Relaxed structures: LaRuRhAs2

One point defect at a time was put into LaRuRhAs2: Rh vacancy; La vacancy; Ru interstitial. The perfect cell has 25 atoms. Its lattice was held, and the atoms relaxed.

LaRuRhAs2 (I-4m2), relaxed in r2SCAN:
{"group": "I-4m2", "cell": {"a": 4.077, "c": 11.618}, "sites": [["As", "4e", 0, 0, 0.3638], ["La", "2a", 0, 0, 0], ["Rh", "2c", 0, 0.5, 0.25], ["Ru", "2d", 0, 0.5, 0.75]]}

LaRuRhAs2 (I-4m2), relaxed in r2SCAN+D3(BJ):
{"group": "I-4m2", "cell": {"a": 4.065, "c": 11.458}, "sites": [["As", "4e", 0, 0, 0.3653], ["La", "2a", 0, 0, 0], ["Rh", "2c", 0, 0.5, 0.25], ["Ru", "2d", 0, 0.5, 0.75]]}

A neutral Rh vacancy in LaRuRhAs2 (I-4m2), 25-atom cell, relaxed in r2SCAN:
{"group": "I-4", "cell": {"a": 9.117, "c": 11.618}, "sites": [["As", "4e", 0, 0, 0.3598], ["As", "8g", 0.0879, 0.6758, 0.1482], ["As", "8g", 0.1076, 0.6966, 0.8652], ["La", "2a", 0, 0, 0], ["La", "8g", 0.0989, 0.6995, 0.4989], ["Rh", "8g", 0.105, 0.1985, 0.7668], ["Ru", "2d", 0, 0.5, 0.75], ["Ru", "8g", 0.1009, 0.1971, 0.249]]}

A neutral Rh vacancy in LaRuRhAs2 (I-4m2), 25-atom cell, relaxed in PBEsol:
{"group": "I-4", "cell": {"a": 9.087, "c": 11.251}, "sites": [["As", "4e", 0, 0, 0.3637], ["As", "8g", 0.0866, 0.6735, 0.1463], ["As", "8g", 0.1067, 0.6969, 0.8693], ["La", "2a", 0, 0, 0], ["La", "8g", 0.1, 0.7005, 0.4999], ["Rh", "8g", 0.1054, 0.1984, 0.7659], ["Ru", "2d", 0, 0.5, 0.75], ["Ru", "8g", 0.1013, 0.1962, 0.2492]]}

A neutral Rh vacancy in LaRuRhAs2 (I-4m2), 25-atom cell, relaxed in r2SCAN+D3(BJ):
{"group": "I-4", "cell": {"a": 9.089, "c": 11.458}, "sites": [["As", "4e", 0, 0, 0.361], ["As", "8g", 0.0871, 0.6748, 0.147], ["As", "8g", 0.1081, 0.6964, 0.8667], ["La", "2a", 0, 0, 0], ["La", "8g", 0.0993, 0.7, 0.4993], ["Rh", "8g", 0.105, 0.1983, 0.7677], ["Ru", "2d", 0, 0.5, 0.75], ["Ru", "8g", 0.1011, 0.1973, 0.2492]]}

A neutral La vacancy in LaRuRhAs2 (I-4m2), 25-atom cell, relaxed in r2SCAN:
{"group": "I-4", "cell": {"a": 9.117, "c": 11.618}, "sites": [["As", "4e", 0, 0, 0.3671], ["As", "8g", 0.096, 0.701, 0.1365], ["As", "8g", 0.1052, 0.7001, 0.8606], ["La", "8g", 0.1074, 0.6931, 0.4986], ["Rh", "2c", 0, 0.5, 0.25], ["Rh", "8g", 0.0979, 0.1982, 0.7522], ["Ru", "2d", 0, 0.5, 0.75], ["Ru", "8g", 0.1004, 0.201, 0.2549]]}

A neutral La vacancy in LaRuRhAs2 (I-4m2), 25-atom cell, relaxed in PBEsol:
{"group": "I-4", "cell": {"a": 9.087, "c": 11.251}, "sites": [["As", "4e", 0, 0, 0.3691], ["As", "8g", 0.0927, 0.7017, 0.131], ["As", "8g", 0.1082, 0.7004, 0.8639], ["La", "8g", 0.1019, 0.6953, 0.4992], ["Rh", "2c", 0, 0.5, 0.25], ["Rh", "8g", 0.0975, 0.1975, 0.7557], ["Ru", "2d", 0, 0.5, 0.75], ["Ru", "8g", 0.1013, 0.2026, 0.2572]]}

A neutral La vacancy in LaRuRhAs2 (I-4m2), 25-atom cell, relaxed in r2SCAN+D3(BJ):
{"group": "I-4", "cell": {"a": 9.089, "c": 11.458}, "sites": [["As", "4e", 0, 0, 0.3679], ["As", "8g", 0.0944, 0.7012, 0.1341], ["As", "8g", 0.1073, 0.7, 0.8617], ["La", "8g", 0.1057, 0.6939, 0.4991], ["Rh", "2c", 0, 0.5, 0.25], ["Rh", "8g", 0.0974, 0.1975, 0.7546], ["Ru", "2d", 0, 0.5, 0.75], ["Ru", "8g", 0.1007, 0.2017, 0.256]]}

A neutral Ru interstitial in LaRuRhAs2 (I-4m2), 25-atom cell, relaxed in r2SCAN:
26
Lattice="-2.0387 6.116 5.809 -6.116 -2.0387 -5.809 -6.116 -2.0387 5.809" pbc="T T T"
Ru -8.136 -2.019 -2.916
Rh -6.132 -0.003 -2.896
As -6.15 -2.012 -1.501
La -8.107 0.007 0.022
La -4.077 0 0.01
La -0.047 -0.007 0.022
As -10.126 2.026 1.643
As -6.184 2.052 1.643
As -2.026 2.06 1.581
As -10.193 -2.039 1.701
Rh -4.089 2.052 2.847
Rh -8.139 -2.036 2.913
Ru -6.135 -0.019 2.893
Ru -10.182 -0.003 3.007
Rh -8.155 2.039 3.01
Ru -6.128 4.081 3.007
As -4.077 0 4.127
As -12.262 -0.018 4.242
As -4.047 4.095 4.242
As -8.12 -0.026 4.308
La -5.661 1.989 5.823
La -10.648 2.088 5.823
Ru -8.155 2.039 5.87
As -8.168 4.056 7.39
Ru -8.155 2.039 8.742
Rh -6.104 4.064 8.656

A neutral Ru interstitial in LaRuRhAs2 (I-4m2), 25-atom cell, relaxed in PBEsol:
26
Lattice="-2.032 6.0959 5.6257 -6.0959 -2.032 -5.6257 -6.0959 -2.032 5.6257" pbc="T T T"
La -6.111 -2.025 -5.603
Ru -8.112 -2.017 -2.822
Rh -6.111 0 -2.8
As -6.13 -2 -1.427
La -8.113 -0.007 0.023
La -4.064 0 0.011
As -10.097 2.026 1.53
As -6.159 2.038 1.53
As -2.018 2.046 1.501
As -10.16 -2.032 1.623
Rh -4.079 2.047 2.748
Rh -8.113 -2.032 2.826
Ru -6.112 -0.015 2.804
Ru -10.153 0.004 2.92
Rh -8.128 2.032 2.88
Ru -6.103 4.06 2.92
As -4.064 0 4.03
As -12.221 -0.017 4.167
As -8.093 -0.032 4.199
As -4.035 4.08 4.167
La -5.65 1.979 5.648
La -10.606 2.085 5.648
Ru -8.128 2.032 5.667
As -8.142 4.05 7.127
Rh -6.081 4.049 8.374
Ru -8.128 2.032 8.491

A neutral Ru interstitial in LaRuRhAs2 (I-4m2), 25-atom cell, relaxed in r2SCAN+D3(BJ):
26
Lattice="-2.0323 6.0969 5.7289 -6.0969 -2.0323 -5.7289 -6.0969 -2.0323 5.7289" pbc="T T T"
Ru -8.112 -2.014 -2.874
Rh -6.114 -0.002 -2.857
As -6.132 -2.002 -1.468
La -8.097 0.001 0.021
La -4.065 0 0.012
La -0.032 -0.001 0.021
As -2.02 2.05 1.546
As -10.097 2.022 1.598
As -6.162 2.043 1.598
As -10.161 -2.032 1.67
Rh -4.077 2.047 2.804
Rh -8.112 -2.031 2.872
Ru -6.114 -0.018 2.854
Ru -10.152 -0.001 2.97
Rh -8.129 2.032 2.953
Ru -6.107 4.066 2.97
As -4.065 0 4.083
As -12.225 -0.019 4.207
As -4.034 4.083 4.207
As -8.094 -0.03 4.261
La -5.647 1.982 5.746
La -10.611 2.083 5.746
Ru -8.129 2.032 5.781
As -8.142 4.047 7.275
Rh -6.085 4.05 8.533
Ru -8.129 2.032 8.631
